Tetragonal U2CoC2 from first principles

This crystal was derived from U2RhC2 (I4/mmm) by replacing Rh by Pd, then replacing Pd by Co.

We optimised the atoms and lattice with plane-wave PBEsol in our DFT code, keeping the symmetry. For comparison we relaxed it with the hybrid HSE06 (our DFT code).

Computing times, on virtual CPUs of a shared AMD EPYC server
Method | k-points | One run
PBEsol (our DFT code) | 10×10×10 | 29 s on 1 CPU
MGGAC (VASP) | 10×10×10 | not given
r2SCAN (our DFT code) | 10×10×10 | 35 s on 1 CPU
HSE06 (our DFT code) | 8×8×8 | 1.8 min on 6 CPUs
One run is the wall time to compute the 5-atom cell from scratch, at fixed geometry with those k-points, plus any analysis of its bands, orbitals and charges, which differs between methods.

The properties listed below are for a state with no moment on Co. Bulk U2CoC2 was computed without spin, since parallel spins gain little or nothing in it. At its relaxed geometry under PBEsol, an antiparallel start keeps its moments and ends about 10 meV per magnetic atom lower, which may be the k-mesh's error, so whether it is magnetic is left open. The formation energy's elemental references include diamond-cubic C. Spin-orbit coupling is strong in a 5f shell, and a method leaves it out unless its name or settings say otherwise. Spin-orbit coupling splits 5f bands by about 1 eV, so the gaps, masses and densities of states of a method without it are rough. PBEsol: Without a Hubbard U, the 5f levels lie too near the Fermi level, and PBEsol's volumes for magnetic 5f compounds are typically 4 to 5% below the measured ones. HSE06: A partly filled 5f shell can settle in one of several states, which need not be the lowest, nor the same in every cell. HSE06 tends to make a metal's bands too wide and its moments too large, so a GGA is often nearer to measurement. The density of states is a broadened average over interpolated bands, and can be 20% or more from the value at the Fermi level itself.

The crystal is tetragonal (I4/mmm). Its primitive cell in POSCAR format:
U2CoC2
1.0
-3.4504 0 0
0 3.4504 0
1.7252 -1.7252 -5.6154
C Co U
2 1 2
Direct
0.169 0.169 0.338
0.831 0.831 0.662
0 0 0
0.3648 0.3648 0.7295
0.6352 0.6352 0.2705

Property | PBEsol | HSE06
Formation energy (eV/atom) | −0.175 | −0.155
Volume per atom (Å³) | 13.37 | 13.32
Bulk modulus (GPa) | n/a | 205
Density of states at E_F (states/eV per atom) | 1.37 | 0.70

It has no band gap in PBEsol, and the states at the Fermi level are mainly U f. It has none in HSE06 either. The machine-learned potential MACE-MPA-0 disagrees on the bulk modulus, giving 150 GPa. PBEsol+SOC in the program VASP disagrees on the density of states at E_F, giving 1.72 states/eV per atom.

At 0 K, PBEsol finds almost no stiffness against one strain, though HSE06 finds no imaginary vibration at the zone centre.